Relaxed structures: CaPd2Ge2

Films of CaPd2Ge2 with (100) faces were cut to different thicknesses. Each has the bulk's composition, and bare surfaces. Indices refer to the conventional cell of the ordered crystal (I4/mmm). The in-plane lattice was held at the bulk's, and all atoms relaxed.

CaPd2Ge2 (I4/mmm), relaxed in r2SCAN (VASP):
{"group": "I4/mmm", "cell": {"a": 4.307, "c": 10.127}, "sites": [["Ca", "2a", 0, 0, 0], ["Ge", "4e", 0, 0, 0.376], ["Pd", "4d", 0, 0.5, 0.25]]}

The (100) surface of CaPd2Ge2 (I4/mmm), 4.3 Å film, relaxed in r2SCAN (VASP):
10
Lattice="4.3065 0 0 0 10.1276 0 0 0 15.1333" pbc="T T F"
Ge 2.153 1.279 6.263
Ge 2.153 8.849 6.263
Pd 0 2.382 6.727
Pd 0 7.746 6.727
Ca 2.153 5.064 6.792
Ca 0 0 8.342
Pd 2.153 2.682 8.406
Pd 2.153 7.445 8.406
Ge 0 3.785 8.87
Ge 0 6.343 8.87

The (100) surface of CaPd2Ge2 (I4/mmm), 4.3 Å film, relaxed in PBEsol (Quantum ESPRESSO):
10
Lattice="4.2776 0 0 0 10.0634 0 0 0 15.1333" pbc="T T F"
Ge 2.139 1.282 6.258
Ge 2.139 8.782 6.258
Pd 0 2.378 6.726
Pd 0 7.685 6.726
Ca 2.139 5.032 6.811
Ca 0 0 8.322
Pd 2.139 2.654 8.407
Pd 2.139 7.41 8.407
Ge 0 3.75 8.875
Ge 0 6.314 8.875

The (100) surface of CaPd2Ge2 (I4/mmm), 6.4 Å film, relaxed in r2SCAN (VASP):
15
Lattice="4.3065 0 0 0 10.1276 0 0 0 17.2665" pbc="T T F"
Ge 2.153 1.306 6.353
Ge 2.153 8.822 6.353
Ca 2.153 5.064 6.62
Pd 0 2.383 6.705
Pd 0 7.745 6.705
Ca 0 0 8.633
Pd 2.153 2.507 8.633
Ge 0 3.836 8.633
Ge 0 6.291 8.633
Pd 2.153 7.621 8.633
Pd 0 2.383 10.562
Ca 2.153 5.064 10.646
Pd 0 7.745 10.562
Ge 2.153 1.306 10.913
Ge 2.153 8.822 10.913

The (100) surface of CaPd2Ge2 (I4/mmm), 6.4 Å film, relaxed in PBEsol (Quantum ESPRESSO):
15
Lattice="4.2776 0 0 0 10.0634 0 0 0 17.2665" pbc="T T F"
Ge 2.139 1.293 6.354
Ge 2.139 8.771 6.354
Ca 2.139 5.032 6.646
Pd 0 2.369 6.712
Pd 0 7.695 6.712
Ca 0 0 8.633
Pd 2.139 2.487 8.633
Ge 0 3.811 8.633
Ge 0 6.253 8.633
Pd 2.139 7.577 8.633
Pd 0 2.369 10.555
Ca 2.139 5.032 10.621
Pd 0 7.695 10.555
Ge 2.139 1.293 10.913
Ge 2.139 8.771 10.913

The (100) surface of CaPd2Ge2 (I4/mmm), 8.5 Å film, relaxed in r2SCAN (VASP):
20
Lattice="4.3065 0 0 0 10.1276 0 0 0 19.3998" pbc="T T F"
Ge 2.153 1.292 6.287
Ge 2.153 8.836 6.287
Pd 0 2.376 6.701
Ca 2.153 5.064 6.702
Pd 0 7.751 6.701
Ca 0 0 8.549
Pd 2.153 2.543 8.565
Pd 2.153 7.585 8.565
Ge 0 3.817 8.686
Ge 0 6.311 8.686
Ge 2.153 1.247 10.714
Ge 2.153 8.88 10.714
Pd 0 2.521 10.835
Pd 0 7.607 10.835
Ca 2.153 5.064 10.85
Ca 0 0 12.698
Pd 2.153 2.688 12.698
Pd 2.153 7.44 12.698
Ge 0 3.772 13.113
Ge 0 6.356 13.113

The (100) surface of CaPd2Ge2 (I4/mmm), 8.5 Å film, relaxed in PBEsol (Quantum ESPRESSO):
20
Lattice="4.2776 0 0 0 10.0634 0 0 0 19.3998" pbc="T T F"
Ge 2.139 1.291 6.294
Ge 2.139 8.773 6.294
Pd 0 2.37 6.712
Ca 2.139 5.032 6.729
Pd 0 7.693 6.712
Ca 0 0 8.55
Pd 2.139 2.521 8.569
Pd 2.139 7.542 8.569
Ge 0 3.791 8.7
Ge 0 6.272 8.7
Ge 2.139 1.241 10.7
Ge 2.139 8.823 10.7
Pd 0 2.511 10.831
Pd 0 7.553 10.831
Ca 2.139 5.032 10.85
Ca 0 0 12.671
Pd 2.139 2.661 12.688
Pd 2.139 7.402 12.688
Ge 0 3.741 13.106
Ge 0 6.323 13.106
